Relaxed structures: NiAgCuAl

In NiAgCuAl, every Ag atom was replaced by Pt or Au. Each began in the structure of NiAgCuAl, and the atoms and the lattice relaxed within its symmetry.

NiAgCuAl (F-43m), unstable to distortion according to a learned potential, relaxed in PBE (VASP):
{"group": "F-43m", "cell": {"a": 6.026}, "sites": [["Ag", "4d", 0.25, 0.25, 0.75], ["Al", "4a", 0, 0, 0], ["Cu", "4c", 0.25, 0.25, 0.25], ["Ni", "4b", 0, 0, 0.5]]}
